Relaxed structures: TiAu2

In TiAu2, one Ti atom in 9 was replaced by Mn, Hf or Ta. All runs used one cell of 27 atoms, in which the atoms and the lattice relaxed.

Mn substituting for Ti in TiAu2 (I4/mmm), 1 in 9, spin-polarized, relaxed in r2SCAN:
{"group": "I4/mmm", "cell": {"a": 10.31, "c": 8.565}, "sites": [["Au", "4e", 0, 0, 0.3363], ["Au", "16m", 0.1673, 0.1673, 0.1637], ["Au", "16n", 0, 0.3337, 0.3358], ["Mn", "2a", 0, 0, 0], ["Ti", "8h", 0.1655, 0.1655, 0.5], ["Ti", "8i", 0, 0.3312, 0]]}

Mn substituting for Ti in TiAu2 (I4/mmm), 1 in 9, spin-polarized, relaxed in PBEsol:
{"group": "I4/mmm", "cell": {"a": 10.24, "c": 8.461}, "sites": [["Au", "4e", 0, 0, 0.3362], ["Au", "16m", 0.1676, 0.1676, 0.1643], ["Au", "16n", 0, 0.333, 0.3354], ["Mn", "2a", 0, 0, 0], ["Ti", "8h", 0.1664, 0.1664, 0.5], ["Ti", "8i", 0, 0.3309, 0]]}

Hf substituting for Ti in TiAu2 (I4/mmm), 1 in 9, spin-polarized, relaxed in r2SCAN:
{"group": "I4/mmm", "cell": {"a": 10.35, "c": 8.599}, "sites": [["Au", "4e", 0, 0, 0.3374], ["Au", "16m", 0.1675, 0.1675, 0.165], ["Au", "16n", 0, 0.3324, 0.335], ["Hf", "2a", 0, 0, 0], ["Ti", "8h", 0.1668, 0.1668, 0.5], ["Ti", "8i", 0, 0.3369, 0]]}

Hf substituting for Ti in TiAu2 (I4/mmm), 1 in 9, spin-polarized, relaxed in PBEsol:
{"group": "I4/mmm", "cell": {"a": 10.29, "c": 8.484}, "sites": [["Au", "4e", 0, 0, 0.3369], ["Au", "16m", 0.1677, 0.1677, 0.1657], ["Au", "16n", 0, 0.3327, 0.3345], ["Hf", "2a", 0, 0, 0], ["Ti", "8h", 0.1668, 0.1668, 0.5], ["Ti", "8i", 0, 0.3359, 0]]}

Ta substituting for Ti in TiAu2 (I4/mmm), 1 in 9, spin-polarized, relaxed in r2SCAN:
{"group": "I4/mmm", "cell": {"a": 10.322, "c": 8.586}, "sites": [["Au", "4e", 0, 0, 0.3354], ["Au", "16m", 0.1671, 0.1671, 0.1655], ["Au", "16n", 0, 0.3342, 0.3358], ["Ta", "2a", 0, 0, 0], ["Ti", "8h", 0.1666, 0.1666, 0.5], ["Ti", "8i", 0, 0.3338, 0]]}

Ta substituting for Ti in TiAu2 (I4/mmm), 1 in 9, spin-polarized, relaxed in PBEsol:
{"group": "I4/mmm", "cell": {"a": 10.258, "c": 8.475}, "sites": [["Au", "4e", 0, 0, 0.3349], ["Au", "16m", 0.1674, 0.1674, 0.1664], ["Au", "16n", 0, 0.3344, 0.3355], ["Ta", "2a", 0, 0, 0], ["Ti", "8h", 0.1664, 0.1664, 0.5], ["Ti", "8i", 0, 0.3327, 0]]}
